Crystal record: VPd3Cu2 (P4/mmm)

The starting structure is a calculated one from the Alexandria database (agm005713801).

Method
Our DFT code relaxed the cell in PBEsol, with our DFT code's soft PAW datasets, plane waves to 420 eV, Gaussian smearing of 0.1 eV. A copy was also relaxed with the hybrid HSE06 (our DFT code).

Computing times, on virtual CPUs of a shared AMD EPYC server
Method | k-points | One run
PBEsol (our DFT code) | 13×13×4 | 30 s on 1 CPU
r2SCAN (our DFT code) | 13×13×4 | 33 s on 1 CPU
MS-PBEl (VASP) | 13×13×4 | not given
HSE06 (our DFT code) | 11×11×3 | 47 s on 4 CPUs
HISS+SOC (our DFT code) | 11×11×3 | 1.9 min on 16 CPUs
One run is the wall time to compute the 6-atom cell from scratch, at fixed geometry with those k-points, plus any analysis of its bands, orbitals and charges, which differs between methods.

The plasma energy is the unscreened one, from the bands' slopes on the Fermi surface, which was sampled on a fine grid of its own, and not on the k-mesh. It is not the plasmon's energy, which is shifted by transitions between bands. Among metals that have been measured, Drude fits to optical data mostly come within 10% of such values for simple and noble metals. They are up to about 40% lower for transition metals and their compounds, and lower still for strongly correlated ones. The mean over directions is a root mean square. The resistivity is only the part that phonons cause in a perfect, ordered crystal, by the Boltzmann equation with harmonic phonons and no thermal expansion. In tests, half of 74 compounds measured 1.1 to 2 times r2SCAN's value, or 1.2 to 2.1 times PBEsol's, in part from their defects. A quarter measured more, carbides often several times as much, and a few about a third less than was computed. The mean over directions is the inverse of the mean conductivity, and is near a polycrystal's value. HSE06 tends to make a metal's bands too wide and its moments too large, so a GGA is often nearer to measurement.

Structure
The crystal is tetragonal (P4/mmm). Its primitive cell in POSCAR format:
VPd3Cu2
1.0
2.7304 0 0
0 2.7304 0
0 0 10.6437
V Cu Pd
1 2 3
Direct
0 0 0
0 0 0.3381
0 0 0.6619
0.5 0.5 0.5
0.5 0.5 0.1688
0.5 0.5 0.8312

Stability
At 0 K, PBEsol finds no imaginary vibration in a supercell of 300 atoms.

Properties
Property | Method and value
Formation energy (eV/atom) | PBEsol gives −0.169, HSE06 gives −0.220
Volume per atom (Å³) | PBEsol gives 13.22, HSE06 gives 13.60
Resistivity from phonons at 300 K (mean over directions), in μΩ cm | PBEsol gives 17.8
Drude plasma energy (mean over directions), in eV | PBEsol gives 5.17

It has no band gap in PBEsol, and the states at the Fermi level are mainly V d and Pd d. It has none in HSE06 or HISS+SOC either.